Relaxed structures: Sn4GeSi3

One point defect at a time was put into Sn4GeSi3: Si vacancy (next to 3 Ge and 1 Si); Si vacancy (next to 4 Si); Si vacancy (next to 3 Si and 1 Sn). The perfect cell has 32 atoms. Its lattice was held, and the atoms relaxed.

Sn4GeSi3 (R3m), relaxed in LDA (CP2K):
{"group": "R3m", "cell": {"a": 4.176, "c": 41.403}, "sites": [["Ge", "3a", 0, 0, 0.0538], ["Si", "3a", 0, 0, 0.3149], ["Si", "3a", 0, 0, 0.3713], ["Si", "3a", 0, 0, 0.6334], ["Sn", "3a", 0, 0, 0.1167], ["Sn", "3a", 0, 0, 0.5716], ["Sn", "3a", 0, 0, 0.8112], ["Sn", "3a", 0, 0, 0.8772]]}

A neutral Si vacancy (next to 3 Ge and 1 Si) in Sn4GeSi3 (R3m), 32-atom cell, relaxed in PBEsol (our DFT code):
{"group": "R3m", "cell": {"a": 8.434, "c": 42.301}, "sites": [["Ge", "3a", 0, 0, 0.4482], ["Ge", "9b", 0.1778, 0.3555, 0.7871], ["Si", "3a", 0, 0, 0.1655], ["Si", "3a", 0, 0, 0.8651], ["Si", "9b", 0.005, 0.5025, 0.1841], ["Si", "9b", 0.0089, 0.5044, 0.8618], ["Si", "9b", 0.1697, 0.3395, 0.4619], ["Sn", "3a", 0, 0, 0.3852], ["Sn", "3a", 0, 0, 0.6224], ["Sn", "3a", 0, 0, 0.6915], ["Sn", "3a", 0, 0, 0.9266], ["Sn", "9b", 0.0044, 0.5022, 0.924], ["Sn", "9b", 0.0054, 0.5027, 0.6899], ["Sn", "9b", 0.1677, 0.3354, 0.9565], ["Sn", "9b", 0.1693, 0.3386, 0.7235]]}

A neutral Si vacancy (next to 3 Ge and 1 Si) in Sn4GeSi3 (R3m), 32-atom cell, relaxed in r2SCAN (our DFT code):
{"group": "R3m", "cell": {"a": 8.493, "c": 42.314}, "sites": [["Ge", "3a", 0, 0, 0.4471], ["Ge", "9b", 0.1733, 0.3465, 0.7851], ["Si", "3a", 0, 0, 0.1695], ["Si", "3a", 0, 0, 0.8659], ["Si", "9b", 0.004, 0.502, 0.1841], ["Si", "9b", 0.006, 0.503, 0.8632], ["Si", "9b", 0.1693, 0.3385, 0.4619], ["Sn", "3a", 0, 0, 0.3843], ["Sn", "3a", 0, 0, 0.6222], ["Sn", "3a", 0, 0, 0.6907], ["Sn", "3a", 0, 0, 0.9275], ["Sn", "9b", 0.0041, 0.502, 0.6898], ["Sn", "9b", 0.0043, 0.5021, 0.9254], ["Sn", "9b", 0.1673, 0.3346, 0.9566], ["Sn", "9b", 0.1686, 0.3372, 0.7218]]}

A neutral Si vacancy (next to 3 Ge and 1 Si) in Sn4GeSi3 (R3m), 32-atom cell, relaxed in LDA (CP2K):
{"group": "R3m", "cell": {"a": 8.352, "c": 41.403}, "sites": [["Ge", "3a", 0, 0, 0.4472], ["Ge", "9b", 0.1755, 0.3511, 0.7855], ["Si", "3a", 0, 0, 0.1668], ["Si", "3a", 0, 0, 0.8661], ["Si", "9b", 0.0044, 0.5022, 0.1845], ["Si", "9b", 0.0082, 0.5041, 0.863], ["Si", "9b", 0.1692, 0.3383, 0.4617], ["Sn", "3a", 0, 0, 0.384], ["Sn", "3a", 0, 0, 0.6221], ["Sn", "3a", 0, 0, 0.6913], ["Sn", "3a", 0, 0, 0.9281], ["Sn", "9b", 0.0036, 0.5018, 0.6899], ["Sn", "9b", 0.0048, 0.5024, 0.9257], ["Sn", "9b", 0.1674, 0.3347, 0.9565], ["Sn", "9b", 0.1693, 0.3386, 0.7216]]}

A neutral Si vacancy (next to 4 Si) in Sn4GeSi3 (R3m), 32-atom cell, relaxed in PBEsol (our DFT code):
{"group": "R3m", "cell": {"a": 8.434, "c": 42.301}, "sites": [["Ge", "3a", 0, 0, 0.9464], ["Ge", "9b", 0.1778, 0.3555, 0.2853], ["Si", "3a", 0, 0, 0.3633], ["Si", "3a", 0, 0, 0.6637], ["Si", "9b", 0.005, 0.5025, 0.6824], ["Si", "9b", 0.0089, 0.5044, 0.36], ["Si", "9b", 0.1697, 0.3395, 0.9601], ["Sn", "3a", 0, 0, 0.1205], ["Sn", "3a", 0, 0, 0.1897], ["Sn", "3a", 0, 0, 0.4249], ["Sn", "3a", 0, 0, 0.8834], ["Sn", "9b", 0.0044, 0.5022, 0.4222], ["Sn", "9b", 0.0055, 0.5027, 0.1881], ["Sn", "9b", 0.1677, 0.3354, 0.4548], ["Sn", "9b", 0.1693, 0.3385, 0.2217]]}

A neutral Si vacancy (next to 4 Si) in Sn4GeSi3 (R3m), 32-atom cell, relaxed in r2SCAN (our DFT code):
{"group": "R3m", "cell": {"a": 8.493, "c": 42.314}, "sites": [["Ge", "3a", 0, 0, 0.9454], ["Ge", "9b", 0.1733, 0.3466, 0.2833], ["Si", "3a", 0, 0, 0.3642], ["Si", "3a", 0, 0, 0.6676], ["Si", "9b", 0.0039, 0.502, 0.6823], ["Si", "9b", 0.0059, 0.503, 0.3613], ["Si", "9b", 0.1693, 0.3385, 0.9601], ["Sn", "3a", 0, 0, 0.1204], ["Sn", "3a", 0, 0, 0.189], ["Sn", "3a", 0, 0, 0.4257], ["Sn", "3a", 0, 0, 0.8826], ["Sn", "9b", 0.0039, 0.502, 0.188], ["Sn", "9b", 0.0043, 0.5021, 0.4236], ["Sn", "9b", 0.1674, 0.3347, 0.4548], ["Sn", "9b", 0.1687, 0.3374, 0.22]]}

A neutral Si vacancy (next to 4 Si) in Sn4GeSi3 (R3m), 32-atom cell, relaxed in LDA (CP2K):
{"group": "R3m", "cell": {"a": 8.352, "c": 41.403}, "sites": [["Ge", "3a", 0, 0, 0.9453], ["Ge", "9b", 0.1755, 0.351, 0.2837], ["Si", "3a", 0, 0, 0.3642], ["Si", "3a", 0, 0, 0.6651], ["Si", "9b", 0.0044, 0.5022, 0.6827], ["Si", "9b", 0.0082, 0.5041, 0.3612], ["Si", "9b", 0.1692, 0.3383, 0.9599], ["Sn", "3a", 0, 0, 0.1204], ["Sn", "3a", 0, 0, 0.1896], ["Sn", "3a", 0, 0, 0.4262], ["Sn", "3a", 0, 0, 0.8822], ["Sn", "9b", 0.0037, 0.5019, 0.1881], ["Sn", "9b", 0.0047, 0.5024, 0.4239], ["Sn", "9b", 0.1672, 0.3345, 0.4547], ["Sn", "9b", 0.1693, 0.3386, 0.2198]]}

A neutral Si vacancy (next to 3 Si and 1 Sn) in Sn4GeSi3 (R3m), 32-atom cell, relaxed in PBEsol (our DFT code):
{"group": "R3m", "cell": {"a": 8.434, "c": 42.301}, "sites": [["Ge", "3a", 0, 0, 0.4487], ["Ge", "9b", 0.1668, 0.3335, 0.7824], ["Si", "3a", 0, 0, 0.1319], ["Si", "3a", 0, 0, 0.1876], ["Si", "9b", 0.0107, 0.5053, 0.1886], ["Si", "9b", 0.1667, 0.3335, 0.4658], ["Si", "9b", 0.1684, 0.3369, 0.2034], ["Sn", "3a", 0, 0, 0.3853], ["Sn", "3a", 0, 0, 0.6237], ["Sn", "3a", 0, 0, 0.6904], ["Sn", "3a", 0, 0, 0.8795], ["Sn", "9b", 0.0213, 0.5107, 0.9321], ["Sn", "9b", 0.0865, 0.5433, 0.6184], ["Sn", "9b", 0.1683, 0.3366, 0.0189], ["Sn", "9b", 0.1725, 0.3451, 0.7193]]}

A neutral Si vacancy (next to 3 Si and 1 Sn) in Sn4GeSi3 (R3m), 32-atom cell, relaxed in r2SCAN (our DFT code):
{"group": "R3m", "cell": {"a": 8.493, "c": 42.314}, "sites": [["Ge", "3a", 0, 0, 0.4477], ["Ge", "9b", 0, 0.5, 0.449], ["Si", "3a", 0, 0, 0.1319], ["Si", "3a", 0, 0, 0.1876], ["Si", "9b", 0.0007, 0.5004, 0.1322], ["Si", "9b", 0.0124, 0.5062, 0.1883], ["Si", "9b", 0.1688, 0.3375, 0.2037], ["Sn", "3a", 0, 0, 0.3843], ["Sn", "3a", 0, 0, 0.6238], ["Sn", "3a", 0, 0, 0.6904], ["Sn", "3a", 0, 0, 0.8782], ["Sn", "9b", 0.0183, 0.5091, 0.9324], ["Sn", "9b", 0.0833, 0.5417, 0.6189], ["Sn", "9b", 0.1667, 0.3334, 0.0197], ["Sn", "9b", 0.1711, 0.3421, 0.7193]]}

A neutral Si vacancy (next to 3 Si and 1 Sn) in Sn4GeSi3 (R3m), 32-atom cell, relaxed in LDA (CP2K):
{"group": "R3m", "cell": {"a": 8.352, "c": 41.403}, "sites": [["Ge", "3a", 0, 0, 0.4476], ["Ge", "9b", 0.1667, 0.3334, 0.7819], ["Si", "3a", 0, 0, 0.1315], ["Si", "3a", 0, 0, 0.1879], ["Si", "9b", 0.0001, 0.5001, 0.132], ["Si", "9b", 0.0111, 0.5056, 0.1888], ["Si", "9b", 0.1682, 0.3365, 0.2041], ["Sn", "3a", 0, 0, 0.3837], ["Sn", "3a", 0, 0, 0.6235], ["Sn", "3a", 0, 0, 0.6903], ["Sn", "3a", 0, 0, 0.8789], ["Sn", "9b", 0.0182, 0.5091, 0.9332], ["Sn", "9b", 0.0826, 0.5413, 0.6188], ["Sn", "9b", 0.1667, 0.3335, 0.0196], ["Sn", "9b", 0.1709, 0.3417, 0.7185]]}
